Relaxed structures: Ba3Zr2TiO9

In Ba3Zr2TiO9, every Ti atom was replaced by Sn or Hf. Each began in the structure of Ba3Zr2TiO9, and the atoms and the lattice relaxed within its symmetry.

Ba3Zr2TiO9 (P-3m1), relaxed in rSCAN (VASP):
{"group": "P-3m1", "cell": {"a": 5.836, "c": 7.154}, "sites": [["Ba", "1b", 0, 0, 0.5], ["Ba", "2d", "1/3", "2/3", 0.8361], ["O", "3f", 0, 0.5, 0.5], ["O", "6i", 0.1614, 0.3227, 0.1598], ["Ti", "1a", 0, 0, 0], ["Zr", "2d", "1/3", "2/3", 0.3274]]}

Ba3Zr2SnO9 (P-3m1), relaxed in rSCAN (VASP):
{"group": "P-3m1", "cell": {"a": 5.903, "c": 7.23}, "sites": [["Ba", "1b", 0, 0, 0.5], ["Ba", "2d", "1/3", "2/3", 0.8342], ["O", "3f", 0, 0.5, 0.5], ["O", "6i", 0.1654, 0.3308, 0.1651], ["Sn", "1a", 0, 0, 0], ["Zr", "2d", "1/3", "2/3", 0.3312]]}

Ba3Zr2HfO9 (P-3m1), relaxed in rSCAN (VASP):
{"group": "P-3m1", "cell": {"a": 5.92, "c": 7.251}, "sites": [["Ba", "1b", 0, 0, 0.5], ["Ba", "2d", "1/3", "2/3", 0.8331], ["Hf", "1a", 0, 0, 0], ["O", "3f", 0, 0.5, 0.5], ["O", "6i", 0.1656, 0.3312, 0.1652], ["Zr", "2d", "1/3", "2/3", 0.3318]]}
